Relaxed structures: WMoB

One point defect at a time was put into WMoB: B vacancy; W-on-Mo antisite; B interstitial. The perfect cell has 27 atoms. Its lattice was held, and the atoms relaxed.

A neutral B vacancy in WMoB (P3m1), 27-atom cell, relaxed in PBEsol:
{"group": "R3m", "cell": {"a": 9.177, "c": 14.083}, "sites": [["B", "3a", 0, 0, 0.5011], ["B", "3a", 0, 0, 0.8328], ["B", "18c", 0.0017, 0.335, 0.8337], ["Mo", "9b", 0.1097, 0.5548, 0.587], ["Mo", "9b", 0.11, 0.555, 0.2547], ["Mo", "9b", 0.11, 0.2201, 0.2556], ["W", "9b", 0.2132, 0.1066, 0.0791], ["W", "9b", 0.2215, 0.4431, 0.4104], ["W", "9b", 0.2219, 0.4438, 0.0786]]}

A neutral W-on-Mo antisite in WMoB (P3m1), 27-atom cell, relaxed in PBEsol:
{"group": "R3m", "cell": {"a": 9.177, "c": 14.083}, "sites": [["B", "9b", 0.222, 0.111, 0.6117], ["B", "9b", 0.222, 0.111, 0.2783], ["B", "9b", 0.2221, 0.4441, 0.6115], ["Mo", "3a", 0, 0, 0.3652], ["Mo", "3a", 0, 0, 0.6989], ["Mo", "18c", 0.0001, 0.3334, 0.3653], ["W", "3a", 0, 0, 0.0328], ["W", "9b", 0.111, 0.2221, 0.5231], ["W", "9b", 0.1111, 0.5555, 0.523], ["W", "9b", 0.1111, 0.5555, 0.8562]]}

A neutral B interstitial in WMoB (P3m1), 27-atom cell, relaxed in PBEsol:
{"group": "R3m", "cell": {"a": 9.177, "c": 14.083}, "sites": [["B", "3a", 0, 0, 0.1694], ["B", "3a", 0, 0, 0.3277], ["B", "3a", 0, 0, 0.502], ["B", "3a", 0, 0, 0.8339], ["B", "18c", 0.0051, 0.3382, 0.5004], ["Mo", "9b", 0.1016, 0.5508, 0.9187], ["Mo", "9b", 0.1098, 0.2196, 0.9218], ["Mo", "9b", 0.111, 0.2221, 0.5868], ["W", "9b", 0.2196, 0.4392, 0.0809], ["W", "9b", 0.2199, 0.11, 0.7444], ["W", "9b", 0.2209, 0.1104, 0.0799]]}
